Relaxed structures: Ba2LaTaO6

In Ba2LaTaO6, one Ta atom in 4 was replaced by Mg, Fe or Te. All runs used one cell of 40 atoms, in which the atoms and the lattice relaxed.

Mg substituting for Ta in Ba2LaTaO6 (R-3), 1 in 4, spin-polarized, relaxed in r2SCAN:
{"group": "R-3", "cell": {"a": 12.314, "c": 14.758}, "sites": [["Ba", "6c", 0, 0, 0.2531], ["Ba", "18f", 0.0029, 0.5009, 0.2517], ["La", "3a", 0, 0, 0], ["La", "9e", 0, 0.5, 0], ["Mg", "3b", 0, 0, 0.5], ["O", "18f", 0.0155, 0.2272, 0.7576], ["O", "18f", 0.0207, 0.7305, 0.7524], ["O", "18f", 0.0565, 0.162, 0.4221], ["O", "18f", 0.058, 0.8748, 0.9102], ["Ta", "9d", 0, 0.5, 0.5]]}

Mg substituting for Ta in Ba2LaTaO6 (R-3), 1 in 4, spin-polarized, relaxed in PBEsol:
{"group": "R-3", "cell": {"a": 12.24, "c": 14.614}, "sites": [["Ba", "6c", 0, 0, 0.2553], ["Ba", "18f", 0.0044, 0.5018, 0.252], ["La", "3a", 0, 0, 0], ["La", "9e", 0, 0.5, 0], ["Mg", "3b", 0, 0, 0.5], ["O", "18f", 0.0153, 0.2247, 0.7571], ["O", "18f", 0.0209, 0.728, 0.7515], ["O", "18f", 0.0545, 0.1617, 0.421], ["O", "18f", 0.0552, 0.8719, 0.9109], ["Ta", "9d", 0, 0.5, 0.5]]}

Fe substituting for Ta in Ba2LaTaO6 (R-3), 1 in 4, spin-polarized, relaxed in r2SCAN:
{"group": "R-3", "cell": {"a": 12.187, "c": 14.769}, "sites": [["Ba", "6c", 0, 0, 0.2521], ["Ba", "18f", 0.0099, 0.5032, 0.2505], ["Fe", "3b", 0, 0, 0.5], ["La", "3a", 0, 0, 0], ["La", "9e", 0, 0.5, 0], ["O", "18f", 0.0072, 0.2274, 0.764], ["O", "18f", 0.0253, 0.7374, 0.7458], ["O", "18f", 0.0527, 0.8703, 0.9085], ["O", "18f", 0.0645, 0.1463, 0.4263], ["Ta", "9d", 0, 0.5, 0.5]]}

Fe substituting for Ta in Ba2LaTaO6 (R-3), 1 in 4, spin-polarized, relaxed in PBEsol:
{"group": "R-3", "cell": {"a": 12.105, "c": 14.634}, "sites": [["Ba", "6c", 0, 0, 0.2519], ["Ba", "18f", 0.011, 0.5033, 0.2508], ["Fe", "3b", 0, 0, 0.5], ["La", "3a", 0, 0, 0], ["La", "9e", 0, 0.5, 0], ["O", "18f", 0.0064, 0.2245, 0.7642], ["O", "18f", 0.0263, 0.7354, 0.7441], ["O", "18f", 0.0489, 0.8672, 0.9085], ["O", "18f", 0.0639, 0.1467, 0.4261], ["Ta", "9d", 0, 0.5, 0.5]]}

Te substituting for Ta in Ba2LaTaO6 (R-3), 1 in 4, spin-polarized, relaxed in r2SCAN:
{"group": "R-3", "cell": {"a": 12.346, "c": 14.846}, "sites": [["Ba", "6c", 0, 0, 0.2517], ["Ba", "18f", 0.0031, 0.5024, 0.7473], ["La", "3a", 0, 0, 0], ["La", "9e", 0, 0.5, 0], ["O", "18f", 0.0157, 0.728, 0.7575], ["O", "18f", 0.0185, 0.2292, 0.7546], ["O", "18f", 0.0435, 0.1533, 0.4203], ["O", "18f", 0.0642, 0.8806, 0.9114], ["Ta", "9d", 0, 0.5, 0.5], ["Te", "3b", 0, 0, 0.5]]}

Te substituting for Ta in Ba2LaTaO6 (R-3), 1 in 4, spin-polarized, relaxed in PBEsol:
{"group": "R-3", "cell": {"a": 12.278, "c": 14.701}, "sites": [["Ba", "6c", 0, 0, 0.2519], ["Ba", "18f", 0.0028, 0.5023, 0.7462], ["La", "3a", 0, 0, 0], ["La", "9e", 0, 0.5, 0], ["O", "18f", 0.0165, 0.7259, 0.7559], ["O", "18f", 0.018, 0.2265, 0.7544], ["O", "18f", 0.0425, 0.154, 0.4195], ["O", "18f", 0.0609, 0.8774, 0.912], ["Ta", "9d", 0, 0.5, 0.5], ["Te", "3b", 0, 0, 0.5]]}
